Relaxed structures: HfPtSe2Te2

In HfPtSe2Te2, one Te atom in 8 was replaced by S, I or Bi. All runs used one cell of 24 atoms, in which the atoms and the lattice relaxed.

HfPtSe2Te2 (P-3m1), relaxed in r2SCAN+rVV10 (our DFT code):
{"group": "P-3m1", "cell": {"a": 3.818, "c": 12.079}, "sites": [["Hf", "1a", 0, 0, 0], ["Pt", "1b", 0, 0, 0.5], ["Se", "2d", "1/3", "2/3", 0.3963], ["Te", "2d", "1/3", "2/3", 0.8497]]}

HfPtSe2Te2 (P-3m1), relaxed in rVV10 (our DFT code):
{"group": "P-3m1", "cell": {"a": 3.89, "c": 11.995}, "sites": [["Hf", "1a", 0, 0, 0], ["Pt", "1b", 0, 0, 0.5], ["Se", "2d", "1/3", "2/3", 0.3931], ["Te", "2d", "1/3", "2/3", 0.8472]]}

HfPtSe2Te2 (P-3m1), relaxed in BEEF-vdW (VASP):
{"group": "P-3m1", "cell": {"a": 3.854, "c": 12.753}, "sites": [["Hf", "1a", 0, 0, 0], ["Pt", "1b", 0, 0, 0.5], ["Se", "2d", "1/3", "2/3", 0.6006], ["Te", "2d", "1/3", "2/3", 0.1441]]}

S substituting for Te in HfPtSe2Te2 (P-3m1), 1 in 8, relaxed in r2SCAN+rVV10 (our DFT code):
{"group": "P3m1", "cell": {"a": 7.61, "c": 12.037}, "sites": [["Hf", "1b", "1/3", "2/3", 0.0034], ["Hf", "3d", 0.3249, 0.1625, 0.0053], ["Pt", "1b", "1/3", "2/3", 0.4971], ["Pt", "3d", 0.3332, 0.1666, 0.5001], ["S", "1a", 0, 0, 0.1149], ["Se", "1a", 0, 0, 0.6047], ["Se", "1c", "2/3", "1/3", 0.3961], ["Se", "3d", 0.0022, 0.5011, 0.6034], ["Se", "3d", 0.1649, 0.3298, 0.3942], ["Te", "1c", "2/3", "1/3", 0.8556], ["Te", "3d", 0.1677, 0.3353, 0.8516], ["Te", "3d", 0.5004, 0.0009, 0.1548]]}

S substituting for Te in HfPtSe2Te2 (P-3m1), 1 in 8, relaxed in rVV10 (our DFT code):
{"group": "P3m1", "cell": {"a": 7.748, "c": 11.96}, "sites": [["Hf", "1b", "1/3", "2/3", 0.0031], ["Hf", "3d", 0.3238, 0.1619, 0.0051], ["Pt", "1b", "1/3", "2/3", 0.4975], ["Pt", "3d", 0.3332, 0.1666, 0.5005], ["S", "1a", 0, 0, 0.1161], ["Se", "1a", 0, 0, 0.6084], ["Se", "1c", "2/3", "1/3", 0.3932], ["Se", "3d", 0.0019, 0.501, 0.6072], ["Se", "3d", 0.1649, 0.3297, 0.3911], ["Te", "1c", "2/3", "1/3", 0.8533], ["Te", "3d", 0.1678, 0.3356, 0.8484], ["Te", "3d", 0.5005, 0.0009, 0.1571]]}

S substituting for Te in HfPtSe2Te2 (P-3m1), 1 in 8, relaxed in BEEF-vdW (VASP):
{"group": "P3m1", "cell": {"a": 7.687, "c": 12.764}, "sites": [["Hf", "1b", "1/3", "2/3", 0.0026], ["Hf", "3d", 0.3249, 0.1624, 0.0048], ["Pt", "1b", "1/3", "2/3", 0.4988], ["Pt", "3d", 0.3332, 0.1666, 0.5003], ["S", "1a", 0, 0, 0.1075], ["Se", "1a", 0, 0, 0.6013], ["Se", "1c", "2/3", "1/3", 0.3998], ["Se", "3d", 0.0013, 0.5007, 0.6006], ["Se", "3d", 0.1657, 0.3315, 0.3987], ["Te", "1c", "2/3", "1/3", 0.8622], ["Te", "3d", 0.1676, 0.3353, 0.8577], ["Te", "3d", 0.5003, 0.0007, 0.1472]]}

I substituting for Te in HfPtSe2Te2 (P-3m1), 1 in 8, relaxed in r2SCAN+rVV10 (our DFT code):
{"group": "P3m1", "cell": {"a": 7.635, "c": 12.161}, "sites": [["Hf", "1b", "1/3", "2/3", 0.9989], ["Hf", "3d", 0.3418, 0.1709, 0.9962], ["I", "1a", 0, 0, 0.149], ["Pt", "1b", "1/3", "2/3", 0.5013], ["Pt", "3d", 0.3334, 0.1667, 0.5021], ["Se", "1a", 0, 0, 0.6054], ["Se", "1c", "2/3", "1/3", 0.3986], ["Se", "3d", 0.0006, 0.5003, 0.6048], ["Se", "3d", 0.1664, 0.3327, 0.399], ["Te", "1c", "2/3", "1/3", 0.8451], ["Te", "3d", 0.166, 0.3319, 0.8504], ["Te", "3d", 0.5006, 0.0012, 0.148]]}

I substituting for Te in HfPtSe2Te2 (P-3m1), 1 in 8, relaxed in rVV10 (our DFT code):
{"group": "P3m1", "cell": {"a": 7.774, "c": 12.116}, "sites": [["Hf", "1b", "1/3", "2/3", 0.9993], ["Hf", "3d", 0.3431, 0.1715, 0.9965], ["I", "1a", 0, 0, 0.1514], ["Pt", "1b", "1/3", "2/3", 0.5011], ["Pt", "3d", 0.3334, 0.1667, 0.5017], ["Se", "1a", 0, 0, 0.6079], ["Se", "1c", "2/3", "1/3", 0.3951], ["Se", "3d", 0.0005, 0.5002, 0.6073], ["Se", "3d", 0.1665, 0.3331, 0.3958], ["Te", "1c", "2/3", "1/3", 0.8427], ["Te", "3d", 0.1659, 0.3317, 0.8487], ["Te", "3d", 0.5005, 0.001, 0.1509]]}

I substituting for Te in HfPtSe2Te2 (P-3m1), 1 in 8, relaxed in BEEF-vdW (VASP):
{"group": "P3m1", "cell": {"a": 7.724, "c": 12.825}, "sites": [["Hf", "1b", "1/3", "2/3", 0.9972], ["Hf", "3d", 0.3434, 0.1717, 0.9948], ["I", "1a", 0, 0, 0.1409], ["Pt", "1b", "1/3", "2/3", 0.5031], ["Pt", "3d", 0.3334, 0.1667, 0.5035], ["Se", "1a", 0, 0, 0.6033], ["Se", "1c", "2/3", "1/3", 0.4034], ["Se", "3d", 0.0003, 0.5002, 0.6029], ["Se", "3d", 0.1665, 0.3329, 0.4037], ["Te", "1c", "2/3", "1/3", 0.8497], ["Te", "3d", 0.1658, 0.3317, 0.8557], ["Te", "3d", 0.5006, 0.0011, 0.1401]]}

Bi substituting for Te in HfPtSe2Te2 (P-3m1), 1 in 8, relaxed in r2SCAN+rVV10 (our DFT code):
{"group": "P3m1", "cell": {"a": 7.631, "c": 11.956}, "sites": [["Bi", "1a", 0, 0, 0.1685], ["Hf", "1b", "1/3", "2/3", 0.9993], ["Hf", "3d", 0.3325, 0.1663, 0], ["Pt", "1b", "1/3", "2/3", 0.4993], ["Pt", "3d", 0.3334, 0.1667, 0.4983], ["Se", "1a", 0, 0, 0.6032], ["Se", "1c", "2/3", "1/3", 0.3939], ["Se", "3d", 0.1666, 0.3331, 0.3935], ["Se", "3d", 0.5005, 0.0009, 0.6035], ["Te", "1c", "2/3", "1/3", 0.8496], ["Te", "3d", 0.0009, 0.5004, 0.152], ["Te", "3d", 0.1665, 0.333, 0.8481]]}

Bi substituting for Te in HfPtSe2Te2 (P-3m1), 1 in 8, relaxed in rVV10 (our DFT code):
{"group": "P3m1", "cell": {"a": 7.768, "c": 11.964}, "sites": [["Bi", "1a", 0, 0, 0.1702], ["Hf", "1b", "1/3", "2/3", 0.9989], ["Hf", "3d", 0.3332, 0.1666, 0.9991], ["Pt", "1b", "1/3", "2/3", 0.4997], ["Pt", "3d", 0.3334, 0.1667, 0.499], ["Se", "1a", 0, 0, 0.6065], ["Se", "1c", "2/3", "1/3", 0.3919], ["Se", "3d", 0.1663, 0.3326, 0.3913], ["Se", "3d", 0.5004, 0.0007, 0.6067], ["Te", "1c", "2/3", "1/3", 0.847], ["Te", "3d", 0.0007, 0.5004, 0.1531], ["Te", "3d", 0.1665, 0.3329, 0.846]]}

Bi substituting for Te in HfPtSe2Te2 (P-3m1), 1 in 8, relaxed in BEEF-vdW (VASP):
{"group": "P3m1", "cell": {"a": 7.692, "c": 12.636}, "sites": [["Bi", "1a", 0, 0, 0.1648], ["Hf", "1b", "1/3", "2/3", 0.9992], ["Hf", "3d", 0.3333, 0.1667, 0.9985], ["Pt", "1b", "1/3", "2/3", 0.4998], ["Pt", "3d", 0.3334, 0.1667, 0.4987], ["Se", "1a", 0, 0, 0.6005], ["Se", "1c", "2/3", "1/3", 0.3971], ["Se", "3d", 0.1669, 0.3337, 0.3971], ["Se", "3d", 0.5006, 0.0012, 0.601], ["Te", "1c", "2/3", "1/3", 0.8543], ["Te", "3d", 0.0005, 0.5002, 0.1458], ["Te", "3d", 0.1665, 0.333, 0.8537]]}
